Bi2Sb3GaTe9 (Cm)

The starting structure is that of BiSbTe3 (R3m), with 1/3 of the Bi replaced by Ga in one ordered arrangement.

How was it computed?
We optimised the atoms and lattice with plane-wave r2SCAN+D3(BJ) in VASP, keeping the symmetry. We then ran optPBE-vdW (VASP) on the result. For comparison we relaxed it with rev-vdW-DF2 (VASP).

Computing times, on virtual CPUs of a shared Intel Xeon server
Method | k-points | One run
r2SCAN+D3(BJ) (VASP) | 7×7×7 | not given
r2SCAN+D3(BJ) (GPAW) | 7×7×7 | 68 min on 8 CPUs
rev-vdW-DF2 (VASP) | 7×7×7 | not given
optPBE-vdW (VASP) | 7×7×7 | not given
One run is the wall time to compute the 15-atom cell from scratch, at fixed geometry with those k-points, plus any analysis of its bands, orbitals and charges, which differs between methods.

optPBE-vdW is a nonlocal van der Waals functional whose exchange was fitted to molecular dimers. The density of states is a broadened average over interpolated bands, and can be 20% or more from the value at the Fermi level itself.

Where are the atoms?
The crystal is monoclinic (Cm). Its primitive cell in POSCAR format:
Bi2Sb3GaTe9
1.0
0 -4.2538 0
-10.41 2.1269 -0.091
-1.3951 2.1269 -11.1192
Ga Sb Te Bi
1 3 9 2
Direct
0.2106 0.2028 0.2185
0.4685 0.8039 0.133
0.1361 0.811 0.4613
0.8086 0.8095 0.8077
0.9942 0.9904 0.9981
0.709 0.3288 0.0891
0.9534 0.6433 0.2635
0.6656 0.0163 0.315
0.3754 0.3584 0.3923
0.6178 0.65 0.5857
0.3295 0.9937 0.6653
0.0504 0.3662 0.7347
0.2872 0.64 0.9344
0.8641 0.1951 0.533
0.5296 0.1905 0.8687

What does the calculation predict?
Property | r2SCAN+D3(BJ) | rev-vdW-DF2 | optPBE-vdW
Formation energy (eV/atom) | −0.177 | −0.153 | n/a
Volume per atom (Å³) | 32.79 | 32.61 | n/a
Density of states within 0.4 eV of E_F (states/eV per atom) | 0.15 | 0.28 | 0.20

It has no band gap in r2SCAN+D3(BJ), and the states at the Fermi level are mainly Te p.